Relaxed structures: Pt5Cu3

In Pt5Cu3, every Pt atom was replaced by Ni or Rh. Each began in the structure of Pt5Cu3, and the atoms and the lattice relaxed within its symmetry.

Pt5Cu3 (Cmmm), relaxed in PBEsol (our DFT code):
{"group": "Cmmm", "cell": {"a": 7.408, "b": 7.746, "c": 3.836}, "sites": [["Cu", "2b", 0, 0.5, 0], ["Cu", "4j", 0, 0.249, 0.5], ["Pt", "2a", 0, 0, 0], ["Pt", "4e", 0.25, 0.25, 0], ["Pt", "4h", 0.2415, 0.5, 0.5]]}

Pt5Cu3 (Cmmm), relaxed in GAM (VASP):
{"group": "Cmmm", "cell": {"a": 7.576, "b": 7.88, "c": 3.929}, "sites": [["Cu", "2b", 0, 0.5, 0], ["Cu", "4j", 0, 0.2478, 0.5], ["Pt", "2a", 0, 0, 0], ["Pt", "4e", 0.25, 0.25, 0], ["Pt", "4h", 0.2426, 0.5, 0.5]]}

Pt5Cu3 (Cmmm), relaxed in r2SCAN+rVV10 (our DFT code):
{"group": "Cmmm", "cell": {"a": 7.421, "b": 7.758, "c": 3.842}, "sites": [["Cu", "2b", 0, 0.5, 0], ["Cu", "4j", 0, 0.2486, 0.5], ["Pt", "2a", 0, 0, 0], ["Pt", "4e", 0.25, 0.25, 0], ["Pt", "4h", 0.2403, 0.5, 0.5]]}

Pt5Cu3 (Cmmm), relaxed in HSE06 (our DFT code):
{"group": "Cmmm", "cell": {"a": 7.522, "b": 7.688, "c": 3.885}, "sites": [["Cu", "2b", 0, 0.5, 0], ["Cu", "4j", 0, 0.2508, 0.5], ["Pt", "2a", 0, 0, 0], ["Pt", "4e", 0.25, 0.25, 0], ["Pt", "4h", 0.2444, 0.5, 0.5]]}

Pt5Cu3 (Cmmm), relaxed in HSE12s (our DFT code):
{"group": "Cmmm", "cell": {"a": 7.583, "b": 7.612, "c": 3.894}, "sites": [["Cu", "2b", 0, 0.5, 0], ["Cu", "4j", 0, 0.2517, 0.5], ["Pt", "2a", 0, 0, 0], ["Pt", "4e", 0.25, 0.25, 0], ["Pt", "4h", 0.2459, 0.5, 0.5]]}

Ni5Cu3 (Cmmm), spin-polarized, relaxed in PBEsol (our DFT code):
{"group": "Cmmm", "cell": {"a": 6.982, "b": 7.016, "c": 3.487}, "sites": [["Cu", "2b", 0, 0.5, 0], ["Cu", "4h", 0.2488, 0.5, 0.5], ["Ni", "2a", 0, 0, 0], ["Ni", "4e", 0.25, 0.25, 0], ["Ni", "4j", 0, 0.2452, 0.5]]}

Ni5Cu3 (Cmmm), spin-polarized, relaxed in GAM (VASP):
{"group": "Cmmm", "cell": {"a": 7.182, "b": 7.224, "c": 3.559}, "sites": [["Cu", "2b", 0, 0.5, 0], ["Cu", "4h", 0.2488, 0.5, 0.5], ["Ni", "2a", 0, 0, 0], ["Ni", "4e", 0.25, 0.25, 0], ["Ni", "4j", 0, 0.2444, 0.5]]}

Ni5Cu3 (Cmmm), spin-polarized, relaxed in r2SCAN+rVV10 (our DFT code):
{"group": "Cmmm", "cell": {"a": 7.009, "b": 7.017, "c": 3.477}, "sites": [["Cu", "2b", 0, 0.5, 0], ["Cu", "4h", 0.2482, 0.5, 0.5], ["Ni", "2a", 0, 0, 0], ["Ni", "4e", 0.25, 0.25, 0], ["Ni", "4j", 0, 0.2447, 0.5]]}

Rh5Cu3 (Cmmm), relaxed in PBEsol (our DFT code):
{"group": "Cmmm", "cell": {"a": 7.428, "b": 7.498, "c": 3.696}, "sites": [["Cu", "2b", 0, 0.5, 0], ["Cu", "4h", 0.2422, 0.5, 0.5], ["Rh", "2a", 0, 0, 0], ["Rh", "4e", 0.25, 0.25, 0], ["Rh", "4j", 0, 0.246, 0.5]]}

Rh5Cu3 (Cmmm), relaxed in GAM (VASP):
{"group": "Cmmm", "cell": {"a": 7.61, "b": 7.679, "c": 3.776}, "sites": [["Cu", "2b", 0, 0.5, 0], ["Cu", "4h", 0.2438, 0.5, 0.5], ["Rh", "2a", 0, 0, 0], ["Rh", "4e", 0.25, 0.25, 0], ["Rh", "4j", 0, 0.2461, 0.5]]}

Rh5Cu3 (Cmmm), relaxed in r2SCAN+rVV10 (our DFT code):
{"group": "Cmmm", "cell": {"a": 7.446, "b": 7.496, "c": 3.704}, "sites": [["Cu", "2b", 0, 0.5, 0], ["Cu", "4h", 0.2415, 0.5, 0.5], ["Rh", "2a", 0, 0, 0], ["Rh", "4e", 0.25, 0.25, 0], ["Rh", "4j", 0, 0.246, 0.5]]}

Rh5Cu3 (Cmmm), relaxed in HSE06 (our DFT code):
{"group": "Cmmm", "cell": {"a": 7.455, "b": 7.575, "c": 3.705}, "sites": [["Cu", "2b", 0, 0.5, 0], ["Cu", "4h", 0.2389, 0.5, 0.5], ["Rh", "2a", 0, 0, 0], ["Rh", "4e", 0.25, 0.25, 0], ["Rh", "4j", 0, 0.2407, 0.5]]}

Rh5Cu3 (Cmmm), relaxed in HSE12s (our DFT code):
{"group": "Cmmm", "cell": {"a": 7.439, "b": 7.575, "c": 3.702}, "sites": [["Cu", "2b", 0, 0.5, 0], ["Cu", "4h", 0.238, 0.5, 0.5], ["Rh", "2a", 0, 0, 0], ["Rh", "4e", 0.25, 0.25, 0], ["Rh", "4j", 0, 0.2394, 0.5]]}

Rh5Cu3 (Cmmm), held on the lattice of Pt5Cu3, relaxed in r2SCAN (our DFT code):
{"group": "Cmmm", "cell": {"a": 7.462, "b": 7.777, "c": 3.856}, "sites": [["Cu", "2b", 0, 0.5, 0], ["Cu", "4j", 0, 0.2562, 0.5], ["Rh", "2a", 0, 0, 0], ["Rh", "4e", 0.25, 0.25, 0], ["Rh", "4h", 0.2455, 0, 0.5]]}

Rh5Cu3 (Cmmm), held on the lattice of Pt5Cu3, relaxed in PBEsol (our DFT code):
{"group": "Cmmm", "cell": {"a": 7.408, "b": 7.747, "c": 3.836}, "sites": [["Cu", "2b", 0, 0.5, 0], ["Cu", "4j", 0, 0.2546, 0.5], ["Rh", "2a", 0, 0, 0], ["Rh", "4e", 0.25, 0.25, 0], ["Rh", "4h", 0.2464, 0, 0.5]]}

Rh5Cu3 (Cmmm), held on the lattice of Pt5Cu3, relaxed in GAM (VASP):
{"group": "Cmmm", "cell": {"a": 7.575, "b": 7.88, "c": 3.929}, "sites": [["Cu", "2b", 0, 0.5, 0], ["Cu", "4j", 0, 0.253, 0.5], ["Rh", "2a", 0, 0, 0], ["Rh", "4e", 0.25, 0.25, 0], ["Rh", "4h", 0.247, 0, 0.5]]}

Rh5Cu3 (Cmmm), held on the lattice of Pt5Cu3, relaxed in r2SCAN+rVV10 (our DFT code):
{"group": "Cmmm", "cell": {"a": 7.42, "b": 7.757, "c": 3.842}, "sites": [["Cu", "2b", 0, 0.5, 0], ["Cu", "4j", 0, 0.2557, 0.5], ["Rh", "2a", 0, 0, 0], ["Rh", "4e", 0.25, 0.25, 0], ["Rh", "4h", 0.2463, 0, 0.5]]}
